Relaxed structures: Hf3Co3GeSi2

Shear strain was applied to Hf3Co3GeSi2 between [11-20] and [0001]. The strain is the decrease of the right angle between them, in hundredths of a radian. Only the atoms relaxed in the strained cells.

Hf3Co3GeSi2 (P-6), spin-polarized, relaxed in PBEsol (VASP):
{"group": "P-6", "cell": {"a": 6.245, "c": 3.784}, "sites": [["Co", "3j", 0.4344, 0.3421, 0], ["Ge", "1a", 0, 0, 0], ["Hf", "3k", 0.0938, 0.3378, 0.5], ["Si", "1c", "1/3", "2/3", 0], ["Si", "1f", "2/3", "1/3", 0.5]]}

Hf3Co3GeSi2 (P-6), +2.25% shear strain between [11-20] and [0001], spin-polarized, relaxed in PBEsol (VASP):
9
Lattice="3.1227 0.0351 5.4088 3.1227 0.0351 -5.4088 0.0426 3.7843 0" pbc="T T T"
Hf 3.613 1.92 -3.581
Si 3.123 0.035 -1.804
Hf 1.369 1.915 -1.321
Hf 4.449 1.947 -0.507
Ge 0 0 0.001
Co 2.426 0.036 0.499
Si 3.143 1.927 1.803
Co 4.643 3.824 1.851
Co 2.343 0.03 3.059

Hf3Co3GeSi2 (P-6), +4.5% shear strain between [11-20] and [0001], spin-polarized, relaxed in PBEsol (VASP):
9
Lattice="3.1227 0.0702 5.4088 3.1227 0.0702 -5.4088 0.0853 3.7843 0" pbc="T T T"
Hf 3.632 1.948 -3.581
Si 3.209 3.854 -1.805
Hf 1.39 1.937 -1.323
Hf 4.47 2.001 -0.505
Ge 0.087 3.784 0.003
Co 2.427 0.072 0.498
Si 3.162 1.963 1.803
Co 4.685 3.864 1.851
Co 2.345 0.061 3.06

Hf3Co3GeSi2 (P-6), +6.75% shear strain between [11-20] and [0001], spin-polarized, relaxed in PBEsol (VASP):
9
Lattice="3.1227 0.1053 5.4088 3.1227 0.1053 -5.4088 0.1279 3.7843 0" pbc="T T T"
Hf 3.651 1.976 -3.582
Si 3.254 3.888 -1.808
Hf 1.41 1.958 -1.327
Hf 4.49 2.054 -0.502
Ge 0.132 3.783 0.007
Co 2.43 0.109 0.498
Si 3.179 1.999 1.803
Co 4.727 3.905 1.85
Co 2.348 0.092 3.062
